Relaxed structures: TiSnS4

The amount of Cl in TiSnS4 was varied, by putting it in place of one S atom (next to 3 Sn) in cells of 24 and 6 atoms. In each cell the atoms and the lattice relaxed.

Cl substituting for S (next to 3 Sn) in TiSnS4 (P-3m1), 6.25% Cl, relaxed in PBE+D3(BJ) (VASP):
{"group": "P3m1", "cell": {"a": 7.07, "c": 11.308}, "sites": [["Cl", "1a", 0, 0, 0.3584], ["S", "1a", 0, 0, 0.8783], ["S", "1b", "1/3", "2/3", 0.1186], ["S", "1b", "1/3", "2/3", 0.646], ["S", "3d", 0.0044, 0.5022, 0.3653], ["S", "3d", 0.3312, 0.1656, 0.6338], ["S", "3d", 0.3341, 0.1671, 0.1191], ["S", "3d", 0.5002, 0.0005, 0.8776], ["Sn", "1c", "2/3", "1/3", 0.4966], ["Sn", "3d", 0.1727, 0.3454, 0.507], ["Ti", "1c", "2/3", "1/3", 0.9983], ["Ti", "3d", 0.1666, 0.3332, 0.9985]]}

Cl substituting for S (next to 3 Sn) in TiSnS4 (P-3m1), 25% Cl, relaxed in PBE+D3(BJ) (VASP):
6
Lattice="3.5588 0 0 -1.7794 3.082 0 0 0 11.6688" pbc="T T T"
S 0 2.055 1.28
Cl 1.779 1.027 4.134
Sn 0 0 6.027
S 0 2.055 7.536
S 1.779 1.027 10.254
Ti 0 0 11.61
